Computed properties of Sc4Sb4SeS3 (I4mm)

Sc4Sb4SeS3 was derived from ScAsS (P4/nmm) by replacing As by Sb, then replacing 25% of the S by Se in an ordered pattern.

How was it computed?
r2SCAN: meta-GGA DFT (VASP), gave the structure
PBEsol: plane-wave DFT (VASP), relaxed for itself
PET-OMAD-S: machine-learned potential, relaxed for itself

Computing times, on virtual CPUs of a shared AMD EPYC server
Method | k-points | One run
r2SCAN (VASP) | 6×6×6 | 3.7 min on 4 CPUs
PBEsol (VASP) | 6×6×6 | 3 min on 2 CPUs
r2SCAN-L (VASP) | 6×6×6 | 5.6 min on 2 CPUs
HSE06 (VASP) | 6×6×6 | 45 min on 16 CPUs
PET-OMAD-S | n/a | under 1 s on 1 CPU
One run is the wall time to compute the 12-atom cell from scratch, at fixed geometry with those k-points, plus any analysis of its bands, orbitals and charges, which differs between methods. HSE06 (VASP) takes its exact exchange from every second k-point along each axis.

A machine-learned potential finds that this structure, once disturbed, distorts and gains at least 20 meV per atom. The formation energy's elemental references include the S8 molecule.

What does the calculation predict?
Property | r2SCAN | PBEsol | PET-OMAD-S
Formation energy (eV/atom) | −1.229 | −1.121 | −1.120
Volume per atom (Å³) | 22.16 | 21.42 | 21.37

It has no band gap in r2SCAN.

What is known of its stability?
At 0 K, PET-OMAD-S finds it unstable, with imaginary vibration at the zone centre (down to 27i cm⁻¹).

Where are the atoms?
The crystal is tetragonal (I4mm). Its primitive cell in POSCAR format:
Sc4Sb4SeS3
1.0
0 0 5.6697
0 -5.6697 0
8.2737 2.8348 -2.8348
Se S Sc Sb
1 3 4 4
Direct
0.0609 0.0609 0.6217
0.5617 0.5617 0.6235
0.4391 0.9391 0.3783
0.9391 0.4391 0.3783
0.8995 0.8995 0.2991
0.408 0.408 0.3159
0.5951 0.0951 0.6902
0.0951 0.5951 0.6902
0.0004 0.0004 0.0007
0.5003 0.5003 0.0007
0.0004 0.5003 0.0007
0.5003 0.0004 0.0007